Magnetic moments of YCrB2 (P63/mmc)

The starting structure is that of ScCrC2 (Pmmn), with Sc replaced by Y, and C replaced by B.

VASP relaxed the atoms and the lattice in PBE, with PBE PAW potentials (B, Cr_pv, Y_sv), a 520 eV cutoff, Gaussian smearing of 0.1 eV and 8×3×5 k-points along the computed cell's own vectors. The spins are collinear and spin–orbit coupling is left out, so no moment has an orbital part. An atom's moment is the part within a sphere round it, so the atoms' moments needn't add up to the cell's.

Computing times, on virtual CPUs of a shared Intel Xeon server
Method | k-points | Work | Runs | Total CPU time
PBE (VASP) | 8×3×5 | 1 cell of 16 atoms, relaxed | 4 | 77 min
A total includes any relaxation, mostly from another method's geometry, and further runs for band edges, spin states, other properties or references, whose cells and meshes can differ.

The PBE formation energy is against the pure elements, each relaxed by the same method, and has no fitted corrections. In a test on known compounds, such values lay typically 0.05 eV per atom from measured enthalpies, and over 0.18 in one case of ten. It doesn't show whether the crystal is stable against other compounds.

The crystal is hexagonal (P63/mmc). Its 16-atom cell in fractional coordinates:
a, b, c = 3.431, 10.386, 5.943 Å; α, β, γ = 90°, 90°, 90°
B 0 0.4186 0.4167
B 0 0.5814 0.4167
B 0.5 0.0814 0.5833
B 0.5 0.9186 0.5833
B 0 0.9186 0.0833
B 0 0.0814 0.0833
B 0.5 0.5814 0.9167
B 0.5 0.4186 0.9167
Cr 0 0.5 0.0833
Cr 0.5 0 0.9167
Cr 0 0 0.4167
Cr 0.5 0.5 0.5833
Y 0 0.75 0.75
Y 0 0.25 0.75
Y 0.5 0.75 0.25
Y 0.5 0.25 0.25

Spin moments in μB, in the same order of atoms:
PBE: 0.00 0.00 0.00 0.00 0.00 0.00 0.00 0.00 0.00 0.00 0.00 0.00 0.00 0.00 0.00 0.00

Net spin moment of the 16-atom cell: PBE gives 0.00 μB
Formation energy: PBE gives −0.240 eV/atom
Volume: PBE gives 13.23 Å³ per atom

In PBE the state given has no atom with a moment of 0.1 μB or more, and no gap or one of under 0.1 eV. Its spins started with sizes of 3 μB on Cr. The crystal was first relaxed from a start with parallel spins, and two other patterns of signs were then tried at that geometry. Both ended with much the same moments as the first. An order that wasn't tried may lie lower. The relaxation kept the symmetry of the atoms and their starting spins. Any distortions of under 0.02 Å were then averaged out. The crystal started in the space group Pmmn and ended in P63/mmc.